Computed properties of Ba2Hf2P3I3 (P-6m2)

Ba2Hf2P3I3 was derived from Ba2Hf2P3Cl3 (P-6m2; itself made from BaZrSe3 by substitution) by replacing Cl by I.

The geometry is from PBEsol (GPAW, 600 eV cutoff) under symmetry constraints. Values from the machine-learned potential PET-MAD-S 1.6 follow a separate relaxation.

Computing times, on virtual CPUs of a shared server
Method | k-points | One run
PBEsol (GPAW) | 6×6×5 | 3.4 min on 2 CPUs
MS2 (GPAW) | 6×6×5 | 9.1 min on 6 CPUs
PET-MAD-S 1.6 | n/a | under 1 s on 1 CPU
One run is the wall time to compute the 10-atom cell from scratch, at fixed geometry with those k-points, plus any analysis of its bands, orbitals and charges, which differs between methods.

A machine-learned potential finds that this structure, once disturbed, distorts and gains at least 119 meV per atom. The density of states is a broadened average over interpolated bands, and can be 20% or more from the value at the Fermi level itself. The formation energy's elemental references include the I2 molecule and orthorhombic P.

data_Ba2Hf2P3I3
_symmetry_space_group_name_H-M 'P-6m2'
_symmetry_Int_Tables_number 187
_cell_length_a 7.305
_cell_length_b 7.305
_cell_length_c 6.622
_cell_angle_alpha 90
_cell_angle_beta 90
_cell_angle_gamma 120
loop_
_atom_site_label
_atom_site_fract_x
_atom_site_fract_y
_atom_site_fract_z
P1 0.3368 0.1684 0.5
I1 0.1756 0.3513 0
Ba1 0.6667 0.3333 0
Ba2 0.3333 0.6667 0.5
Hf1 0 0 0.2935

Property | Method and value
Formation energy (eV/atom) | PBEsol gives −1.004, PET-MAD-S 1.6 gives −1.154
Volume per atom (Å³) | PBEsol gives 30.60, PET-MAD-S 1.6 gives 32.60
Density of states at E_F (states/eV per atom) | PBEsol gives 0.24

It has no band gap in PBEsol, and the states at the Fermi level are mainly Hf d and P p.

At 0 K, PET-MAD-S 1.6 finds it unstable, with imaginary vibration at the zone centre (down to 63i cm⁻¹).